Relaxed structures: Sb2WO6

Biaxial strain was applied to Sb2WO6 in the (010) plane. Positive strain is tensile. The atoms and the rest of the lattice relaxed, so that the only stress is the imposed one.

Sb2WO6 (Aea2), unstable to distortion according to a learned potential, relaxed in rSCAN (VASP) (doubtful: it relaxed to a cell whose proportions differ from the given one's by over 8%):
{"group": "Aea2", "cell": {"a": 5.125, "b": 17.916, "c": 5.458}, "sites": [["O", "8b", 0.1404, 0.0968, 0.9446], ["O", "8b", 0.1728, 0.2231, 0.2437], ["O", "8b", 0.2489, 0.471, 0.7144], ["Sb", "8b", 0.0547, 0.1692, 0.5532], ["W", "4a", 0, 0, 0.9981]]}

Sb2WO6 (Aea2), +1.5% biaxial strain in the (010) plane, relaxed in PBEsol (VASP):
{"group": "Aea2", "cell": {"a": 5.394, "b": 16.503, "c": 5.502}, "sites": [["O", "8b", 0.0869, 0.1096, 0.9288], ["O", "8b", 0.1973, 0.2423, 0.2521], ["O", "8b", 0.2485, 0.4799, 0.705], ["Sb", "8b", 0.0437, 0.1739, 0.5732], ["W", "4a", 0, 0, 0.992]]}

Sb2WO6 (Aea2), +3% biaxial strain in the (010) plane, relaxed in PBEsol (VASP):
{"group": "Aea2", "cell": {"a": 5.474, "b": 16.205, "c": 5.583}, "sites": [["O", "8b", 0.0633, 0.1124, 0.9242], ["O", "8b", 0.2106, 0.2468, 0.2511], ["O", "8b", 0.248, 0.485, 0.7002], ["Sb", "8b", 0.0357, 0.1749, 0.5836], ["W", "4a", 0, 0, 0.9916]]}

Sb2WO6 (Aea2), +4.5% biaxial strain in the (010) plane, relaxed in PBEsol (VASP):
{"group": "Aea2", "cell": {"a": 5.553, "b": 15.988, "c": 5.664}, "sites": [["O", "8b", 0.0448, 0.114, 0.9213], ["O", "8b", 0.2229, 0.2494, 0.2489], ["O", "8b", 0.2465, 0.4891, 0.6975], ["Sb", "8b", 0.0275, 0.1754, 0.5907], ["W", "4a", 0, 0, 0.9932]]}

Sb2WO6 (Aea2), +4.5% biaxial strain in the (010) plane, other dimensions held, relaxed in PBEsol (VASP):
{"group": "Aea2", "cell": {"a": 5.553, "b": 16.882, "c": 5.664}, "sites": [["O", "8b", 0.0497, 0.1095, 0.9166], ["O", "8b", 0.2149, 0.2466, 0.2587], ["O", "8b", 0.2459, 0.4889, 0.6854], ["Sb", "8b", 0.0298, 0.1775, 0.6038], ["W", "4a", 0, 0, 0.9808]]}
